Relaxed structures: Ti2Co3Al3

In Ti2Co3Al3, every Ti atom was replaced by Nb, Ta or W. Each began in the structure of Ti2Co3Al3, and the atoms and the lattice relaxed within its symmetry.

Ti2Co3Al3 (P4mm), relaxed in PBEsol (VASP):
{"group": "P4mm", "cell": {"a": 3.755, "c": 7.368}, "sites": [["Al", "1b", 0.5, 0.5, 0.9573], ["Al", "2c", 0, 0.5, 0.2675], ["Co", "1b", 0.5, 0.5, 0.5112], ["Co", "2c", 0, 0.5, 0.7407], ["Ti", "1a", 0, 0, 0.5358], ["Ti", "1a", 0, 0, 0.9794]]}

Ti2Co3Al3 (P4mm), relaxed in GAM (VASP):
{"group": "P4mm", "cell": {"a": 3.777, "c": 7.397}, "sites": [["Al", "1b", 0.5, 0.5, 0.967], ["Al", "2c", 0, 0.5, 0.2631], ["Co", "1b", 0.5, 0.5, 0.5096], ["Co", "2c", 0, 0.5, 0.7428], ["Ti", "1a", 0, 0, 0.5296], ["Ti", "1a", 0, 0, 0.9821]]}

Nb2Co3Al3 (P4mm), relaxed in PBEsol (VASP):
{"group": "P4mm", "cell": {"a": 3.803, "c": 7.464}, "sites": [["Al", "1b", 0.5, 0.5, 0.9502], ["Al", "2c", 0, 0.5, 0.2663], ["Co", "1b", 0.5, 0.5, 0.5153], ["Co", "2c", 0, 0.5, 0.7362], ["Nb", "1a", 0, 0, 0.5303], ["Nb", "1a", 0, 0, 0.9993]]}

Nb2Co3Al3 (P4mm), relaxed in GAM (VASP):
{"group": "P4mm", "cell": {"a": 3.829, "c": 7.489}, "sites": [["Al", "1b", 0.5, 0.5, 0.9614], ["Al", "2c", 0, 0.5, 0.2622], ["Co", "1b", 0.5, 0.5, 0.5134], ["Co", "2c", 0, 0.5, 0.7399], ["Nb", "1a", 0, 0, 0.5242], ["Nb", "1a", 0, 0, 0.9968]]}

Ta2Co3Al3 (P4mm), relaxed in PBEsol (VASP):
{"group": "P4mm", "cell": {"a": 3.8, "c": 7.476}, "sites": [["Al", "1b", 0.5, 0.5, 0.9516], ["Al", "2c", 0, 0.5, 0.2647], ["Co", "1b", 0.5, 0.5, 0.5132], ["Co", "2c", 0, 0.5, 0.7397], ["Ta", "1a", 0, 0, 0.5317], ["Ta", "1a", 0, 0, 0.9947]]}

Ta2Co3Al3 (P4mm), relaxed in GAM (VASP):
{"group": "P4mm", "cell": {"a": 3.821, "c": 7.496}, "sites": [["Al", "1b", 0.5, 0.5, 0.9619], ["Al", "2c", 0, 0.5, 0.2611], ["Co", "1b", 0.5, 0.5, 0.512], ["Co", "2c", 0, 0.5, 0.7427], ["Ta", "1a", 0, 0, 0.5259], ["Ta", "1a", 0, 0, 0.9926]]}

W2Co3Al3 (P4mm), relaxed in PBEsol (VASP):
{"group": "P4mm", "cell": {"a": 3.742, "c": 7.393}, "sites": [["Al", "1b", 0.5, 0.5, 0.9511], ["Al", "2c", 0, 0.5, 0.2673], ["Co", "1b", 0.5, 0.5, 0.5081], ["Co", "2c", 0, 0.5, 0.7325], ["W", "1a", 0, 0, 0.0118], ["W", "1a", 0, 0, 0.5294]]}

W2Co3Al3 (P4mm), relaxed in GAM (VASP):
{"group": "P4mm", "cell": {"a": 3.773, "c": 7.334}, "sites": [["Al", "1b", 0.5, 0.5, 0.9633], ["Al", "2c", 0, 0.5, 0.2632], ["Co", "1b", 0.5, 0.5, 0.5089], ["Co", "2c", 0, 0.5, 0.7378], ["W", "1a", 0, 0, 0.0041], ["W", "1a", 0, 0, 0.5219]]}

W2Co3Al3 (P4mm), held on the lattice of Ti2Co3Al3, relaxed in r2SCAN (VASP):
{"group": "P4mm", "cell": {"a": 3.769, "c": 7.396}, "sites": [["Al", "1b", 0.5, 0.5, 0.9505], ["Al", "2c", 0, 0.5, 0.2679], ["Co", "1b", 0.5, 0.5, 0.5072], ["Co", "2c", 0, 0.5, 0.7326], ["W", "1a", 0, 0, 0.0128], ["W", "1a", 0, 0, 0.5286]]}

W2Co3Al3 (P4mm), held on the lattice of Ti2Co3Al3, relaxed in PBEsol (VASP):
{"group": "P4mm", "cell": {"a": 3.755, "c": 7.368}, "sites": [["Al", "1b", 0.5, 0.5, 0.9512], ["Al", "2c", 0, 0.5, 0.2675], ["Co", "1b", 0.5, 0.5, 0.5085], ["Co", "2c", 0, 0.5, 0.7324], ["W", "1a", 0, 0, 0.0114], ["W", "1a", 0, 0, 0.5292]]}

W2Co3Al3 (P4mm), held on the lattice of Ti2Co3Al3, relaxed in GAM (VASP):
{"group": "P4mm", "cell": {"a": 3.776, "c": 7.398}, "sites": [["Al", "1b", 0.5, 0.5, 0.9626], ["Al", "2c", 0, 0.5, 0.2634], ["Co", "1b", 0.5, 0.5, 0.5087], ["Co", "2c", 0, 0.5, 0.7375], ["W", "1a", 0, 0, 0.0045], ["W", "1a", 0, 0, 0.5226]]}
